Relaxed structures: Fe5Sb4

In Fe5Sb4, a fraction x of the Fe atoms was replaced by Co. Every composition used one cell of 9 atoms with 5 of these sites, and the atoms and the lattice relaxed.

FeCo4Sb4 (I4/m), spin-polarized, relaxed in PBEsol (VASP):
{"group": "I4/m", "cell": {"a": 9.258, "c": 3.504}, "sites": [["Co", "8h", 0.0699, 0.8197, 0.5], ["Fe", "2a", 0, 0, 0], ["Sb", "8h", 0.1012, 0.2719, 0]]}
